Computed properties of Ni3Ag3Sb2 (P4mm)

This crystal was built from Co3Au3Sb2 (P4mm; itself made from Ni3Fe by substitution) by replacing Au by Ag, then replacing Co by Ni.

We optimised the atoms and lattice with plane-wave PBEsol, keeping the symmetry. For comparison we relaxed it with the machine-learned potential MACE-MPA-0.

Computing times, on virtual CPUs of a shared Intel Xeon (Granite Rapids) server
Method | k-points | One run
PBEsol | 9×9×5 | 2.7 min on 1 CPU
r2SCAN | 9×9×5 | 2.8 min on 1 CPU
MACE-MPA-0 | n/a | under 1 s on 1 CPU
One run is the wall time to compute the 8-atom cell from scratch, at fixed geometry with those k-points, plus any analysis of its bands, orbitals and charges, which differs between methods.

The density of states is a broadened average over interpolated bands, and can be 20% or more from the value at the Fermi level itself. The properties listed below are for a state with no moment on Ni.

{"space_group": "P4mm (No. 99)", "abc_angstrom": [3.955, 3.955, 7.954], "angles": [90, 90, 90], "sites": [["Ni", "1b", 0.5, 0.5, 0.9695], ["Ni", "2c", 0, 0.5, 0.7608], ["Sb", "1a", 0, 0, 0.9677], ["Sb", "1a", 0, 0, 0.5432], ["Ag", "1b", 0.5, 0.5, 0.519], ["Ag", "2c", 0, 0.5, 0.2394]]}

Property | PBEsol | MACE-MPA-0
Formation energy (eV/atom) | 0.030 | 0.037
Volume per atom (Å³) | 15.55 | 16.51
Bulk modulus (GPa) | n/a | 96
Density of states at E_F (states/eV per atom) | 0.72 | n/a

It has no band gap in PBEsol, and the states at the Fermi level are mainly Ni d.

At 0 K, MACE-MPA-0 finds no imaginary vibration in a supercell of 32 atoms. In PBEsol it is unstable against its elements.